Relaxed structures: RuCo2Si6

In RuCo2Si6, every Co atom was replaced by Ni or Ir. Each began in the structure of RuCo2Si6, and the atoms and the lattice relaxed within its symmetry.

RuCo2Si6 (I4/mmm), unstable to distortion according to a learned potential, relaxed in RPBE (VASP):
{"group": "I4/mmm", "cell": {"a": 3.787, "c": 17.24}, "sites": [["Co", "4e", 0, 0, 0.1706], ["Ru", "2b", 0, 0, 0.5], ["Si", "4d", 0, 0.5, 0.25], ["Si", "8g", 0, 0.5, 0.093]]}

RuNi2Si6 (I4/mmm), relaxed in RPBE (VASP):
{"group": "I4/mmm", "cell": {"a": 3.894, "c": 16.812}, "sites": [["Ni", "4e", 0, 0, 0.1727], ["Ru", "2b", 0, 0, 0.5], ["Si", "4d", 0, 0.5, 0.25], ["Si", "8g", 0, 0.5, 0.0885]]}

RuIr2Si6 (I4/mmm), relaxed in RPBE (VASP):
{"group": "I4/mmm", "cell": {"a": 3.987, "c": 17.744}, "sites": [["Ir", "4e", 0, 0, 0.167], ["Ru", "2b", 0, 0, 0.5], ["Si", "4d", 0, 0.5, 0.25], ["Si", "8g", 0, 0.5, 0.0826]]}

RuIr2Si6 (I4/mmm), held on the lattice of RuCo2Si6, relaxed in PBEsol (GPAW):
{"group": "I4/mmm", "cell": {"a": 3.753, "c": 17.001}, "sites": [["Ir", "4e", 0, 0, 0.1665], ["Ru", "2b", 0, 0, 0.5], ["Si", "4d", 0, 0.5, 0.25], ["Si", "8g", 0, 0.5, 0.0819]]}

RuIr2Si6 (I4/mmm), held on the lattice of RuCo2Si6, relaxed in RPBE (VASP):
{"group": "I4/mmm", "cell": {"a": 3.787, "c": 17.238}, "sites": [["Ir", "4e", 0, 0, 0.1666], ["Ru", "2b", 0, 0, 0.5], ["Si", "4d", 0, 0.5, 0.25], ["Si", "8g", 0, 0.5, 0.082]]}
